Crystal record: YScRh2Te2 (P-4m2)

This crystal was derived from ScRhTe (F-43m) by replacing 50% of the Sc by Y in an ordered pattern.

r2SCAN: meta-GGA DFT (VASP), gave the structure
G0W0@HSE06: many-body GW (VASP), at the r2SCAN geometry
PBEsol: plane-wave DFT (VASP), relaxed for itself

Computing times, on virtual CPUs of a shared Intel Xeon server
Method | k-points | One run
r2SCAN (VASP) | 8×8×6 | not given
r2SCAN (GPAW) | 8×8×6 | 5.6 min on 6 CPUs
PBEsol (VASP) | 8×8×6 | not given
SCAN+rVV10 (VASP) | 8×8×6 | not given
MS2 (GPAW) | 8×8×6 | 5.9 min on 6 CPUs
HSE06 (VASP) | 8×8×6 | not given
SCAN0 (VASP) | 4×4×3 | not given
G0W0@HSE06 (VASP) | 4×4×3 | not given
evGW@r2SCAN (VASP) | 3×3×2 | not given
RPA@r2SCAN (VASP) | n/a | not given
PBEsol+DMFT (w2dynamics) | 8×8×6 | not given
One run is the wall time to compute the 6-atom cell from scratch, at fixed geometry with those k-points, plus any analysis of its bands, orbitals and charges, which differs between methods. HSE06 (VASP) takes its exact exchange from every second k-point along each axis. Semilocal runs correct the energies, forces and stresses of SCAN0 (VASP) for a coarse k-mesh, and a single run's time leaves them out. The RPA's time for a cell covers about twenty starts of its program, on the primitive cell and several k-meshes, which count as one run. DMFT's k-points and times are for primitive cells, which can have fewer atoms, and one run covers its bands and all the iterations of its loop.

The G0W0@HSE06 gap is rough, as its basis and k-mesh aren't fully converged. Spin-orbit coupling is left out of the properties listed below, though the crystal holds Te.

The crystal is tetragonal (P-4m2). Its primitive cell in extended XYZ format, in Å:
6
Lattice="3.1988 3.1988 0 -3.1988 3.1988 0 0 0 6.4004" pbc="T T T"
Sc 0 0 0
Y 0 3.199 3.2
Rh 1.599 1.599 4.88
Rh -1.599 1.599 1.521
Te 0 0 3.2
Te 0 3.199 0

Property | Method and value
Band gap (eV) | r2SCAN gives 0.69, G0W0@HSE06 gives 0.78, PBEsol gives 0.46
Formation energy (eV/atom) | r2SCAN gives −1.222, PBEsol gives −1.110
Volume per atom (Å³) | r2SCAN gives 21.83, PBEsol gives 21.23
Harmonic-mean electron mass (m_e) | r2SCAN gives 0.251, PBEsol gives 0.220

In r2SCAN the gap is direct; the conduction edge is mainly Te s and Rh s. evGW@r2SCAN tends to overestimate gaps. The self-consistent evGW@r2SCAN in the program VASP gives a band gap of 0.59 eV. SCAN0 typically makes a semiconductor's gap 0.7 eV too wide. The hybrid SCAN0 in the program VASP disagrees on the band gap, giving 1.70 eV. Dynamical mean-field theory (PBEsol+DMFT in w2dynamics; U = 4.5 eV and J = 0.67 eV on Rh d; a static U of 2 eV on Te p) describes the paramagnet at 600 K. Such results depend on U and J, and a gap is typically 0.6 eV off. The paramagnet is an insulator, whose gap is set by a wide band with few states. It has a gap of about 0.4 eV and no large unscreened d moment.

At 0 K, local-orbital PBEsol in the program SIESTA finds no imaginary vibration at the zone centre. The RPA's numerical error is about 5 meV per atom in a crystal with a clear gap and 15 in one without, or at times three times that, so it doesn't resolve smaller differences. In RPA@r2SCAN (VASP), at the r2SCAN geometry, this crystal's formation energy from the elements is −1.161 eV/atom.